Relaxed structures: K2TaNbO6

One point defect at a time was put into K2TaNbO6: O vacancy (site 1 of 5); O vacancy (site 3 of 5); O vacancy (site 5 of 5). The perfect cell has 30 atoms. Its lattice was held, and the atoms relaxed.

A neutral O vacancy (site 1 of 5) in K2TaNbO6 (Pm), 30-atom cell, spin-polarized, relaxed in PBEsol (VASP):
29
Lattice="3.9818 0 4.0164 0 7.9644 0 -7.9635 0 4.0164" pbc="T T T"
O 0.005 0 1.963
K -1.997 2.053 1.982
O 0 3.982 1.958
K -1.997 5.911 1.982
Nb -7.798 0 3.943
O -5.966 0 3.852
Nb -3.979 0 3.954
Nb -0.165 0 3.97
O -3.981 1.984 3.965
O 0.069 1.959 3.953
O 3.91 1.958 3.98
O -5.994 3.982 3.963
Ta -3.982 3.982 3.966
O -1.971 3.982 3.969
Ta 0.015 3.982 3.964
O 1.99 3.982 3.966
O -3.981 5.98 3.965
O 0.069 6.005 3.953
O 3.91 6.006 3.98
O -1.996 0 4.1
O 0.136 0 5.939
K -5.967 2.052 5.945
K -5.967 5.912 5.945
O -4.115 0 6.015
K -1.991 2.05 5.972
O -3.988 3.982 5.978
O 0.005 3.982 5.97
K -1.991 5.914 5.972
Ta -3.998 3.982 7.984

A neutral O vacancy (site 3 of 5) in K2TaNbO6 (Pm), 30-atom cell, spin-polarized, relaxed in PBEsol (VASP):
29
Lattice="3.9818 0 4.0164 0 7.9644 0 -7.9635 0 4.0164" pbc="T T T"
O -0.011 1.958 0.018
O -0.011 6.007 0.018
K -2.017 2.053 1.966
O 0 3.982 1.957
K -2.017 5.912 1.966
O -1.949 0 3.839
O 0.011 1.956 3.891
Ta 0.002 3.982 3.948
O 0.011 6.008 3.891
Nb -3.997 0 3.968
O 1.999 0 3.973
O -3.984 1.985 3.966
O -5.976 3.982 3.97
Ta -3.982 3.982 3.966
O -1.988 3.982 3.959
O 1.99 3.982 3.965
O -3.984 5.979 3.966
O -6.007 0 4.102
Nb -0.023 0 4.157
O -3.855 0 5.958
O -0.086 0 5.993
K -5.952 2.055 5.965
K -1.993 2.057 5.974
O -3.98 3.982 5.994
O -0.002 3.982 5.951
K -5.952 5.91 5.965
K -1.993 5.907 5.974
Nb -3.98 0 7.792
Ta -3.984 3.982 7.998

A neutral O vacancy (site 5 of 5) in K2TaNbO6 (Pm), 30-atom cell, spin-polarized, relaxed in PBEsol (VASP):
29
Lattice="3.9818 0 4.0164 0 7.9644 0 -7.9635 0 4.0164" pbc="T T T"
O -0.006 2.032 0.015
O -0.006 5.932 0.015
O 0 0 1.957
K -1.999 1.922 1.962
K -1.999 6.043 1.962
O 0.007 2.032 3.899
O -1.968 3.982 3.865
O 0.007 5.932 3.899
O -5.976 0 3.968
Nb -3.982 0 3.965
O -1.988 0 3.962
Nb 0.002 0 3.95
O 1.991 0 3.965
O -3.981 2.008 3.965
Ta -3.982 3.982 3.965
O 1.991 3.982 3.965
O -3.981 5.956 3.965
O -5.995 3.982 4.063
Ta -0.01 3.982 4.119
O -3.981 0 5.991
O -0.001 0 5.956
K -5.965 1.922 5.968
K -1.991 1.908 5.973
O -3.91 3.982 5.956
O -0.072 3.982 5.99
K -5.965 6.042 5.968
K -1.991 6.056 5.973
Ta -3.973 3.982 7.827
Nb -3.984 0 7.995
